Relaxed structures: VSe

Biaxial strain was applied to VSe in the (001) plane. Positive strain is tensile. The atoms and the rest of the lattice relaxed, so that the only stress is the imposed one.

VSe (Cmcm), +1% biaxial strain in the (001) plane, spin-polarized, relaxed in PBEsol:
{"group": "Cmcm", "cell": {"a": 3.816, "b": 6.012, "c": 5.871}, "sites": [["Se", "4c", 0, 0.3479, 0.75], ["V", "4a", 0, 0, 0]]}

VSe (Cmcm), +2% biaxial strain in the (001) plane, spin-polarized, relaxed in PBEsol:
{"group": "Cmcm", "cell": {"a": 3.854, "b": 6.071, "c": 5.804}, "sites": [["Se", "4c", 0, 0.3473, 0.75], ["V", "4a", 0, 0, 0]]}

VSe (Cmcm), +3% biaxial strain in the (001) plane, spin-polarized, relaxed in PBEsol:
{"group": "Cmcm", "cell": {"a": 3.892, "b": 6.131, "c": 5.735}, "sites": [["Se", "4c", 0, 0.3466, 0.75], ["V", "4a", 0, 0, 0]]}

VSe (Cmcm), +3% biaxial strain in the (001) plane, other dimensions held, spin-polarized, relaxed in PBEsol:
{"group": "Cmcm", "cell": {"a": 3.892, "b": 6.131, "c": 5.937}, "sites": [["Se", "4c", 0, 0.3465, 0.75], ["V", "4a", 0, 0, 0]]}
